Relaxed structures: GaAl5N3P3

In GaAl5N3P3, every P atom was replaced by As or Sb. Each began in the structure of GaAl5N3P3, and the atoms and the lattice relaxed within its symmetry.

GaAl5N3As3 (P3m1), held on the lattice of GaAl5N3P3, relaxed in PBEsol:
{"group": "P3m1", "cell": {"a": 3.472, "c": 17.14}, "sites": [["Al", "1a", 0, 0, 0.5071], ["Al", "1a", 0, 0, 0.8407], ["Al", "1c", "2/3", "1/3", 0.3778], ["Al", "1c", "2/3", "1/3", 0.6338], ["Al", "1c", "2/3", "1/3", 0.9715], ["As", "1a", 0, 0, 0.3133], ["As", "1c", "2/3", "1/3", 0.1123], ["As", "1c", "2/3", "1/3", 0.7752], ["Ga", "1a", 0, 0, 0.1766], ["N", "1a", 0, 0, 0.6149], ["N", "1a", 0, 0, 0.95], ["N", "1c", "2/3", "1/3", 0.4869]]}
